Relaxed structures: ZrTi2NiSi4

Shear strain was applied to ZrTi2NiSi4 between [100] and [010]. The strain is the decrease of the right angle between them, in hundredths of a radian. Indices refer to the conventional cell of the ordered crystal (Pm). Only the atoms relaxed in the strained cells.

ZrTi2NiSi4 (Pm), +1.5% shear strain between [100] and [010], relaxed in PBE (GPAW):
8
Lattice="5.1298 0.0385 -0.0033 -0.0278 -3.7103 0 0.7138 0.0053 -6.2956" pbc="T T T"
Ti 5.007 0.035 -5.199
Zr 2.417 -1.84 -4.372
Si 4.911 -1.818 -3.361
Si 1.19 0.001 -2.587
Ti 3.678 -3.676 -2.037
Ni 0.449 -1.848 -0.896
Si 3.27 -1.827 -0.379
Si 1.654 0.012 -0.069

ZrTi2NiSi4 (Pm), +3% shear strain between [100] and [010], relaxed in PBE (GPAW):
8
Lattice="5.1298 0.077 -0.0033 -0.0556 -3.7103 0 0.7138 0.0107 -6.2956" pbc="T T T"
Ti 5.006 0.07 -5.198
Zr 2.403 -1.826 -4.372
Si 4.896 -1.78 -3.361
Si 1.189 0.002 -2.586
Ti 3.649 -3.641 -2.037
Ni 0.438 -1.841 -0.9
Si 3.26 -1.799 -0.378
Si 1.654 0.023 -0.068

ZrTi2NiSi4 (Pm), +4.5% shear strain between [100] and [010], relaxed in PBE (GPAW):
8
Lattice="5.1298 0.1155 -0.0033 -0.0834 -3.7103 0.0001 0.7138 0.016 -6.2956" pbc="T T T"
Ti 5.006 0.105 -5.195
Zr 2.388 -1.811 -4.372
Si 4.879 -1.743 -3.361
Si 1.186 0.002 -2.585
Ti 3.617 -3.606 -2.037
Ni 0.43 -1.834 -0.907
Si 3.252 -1.77 -0.377
Si 1.653 0.035 -0.065
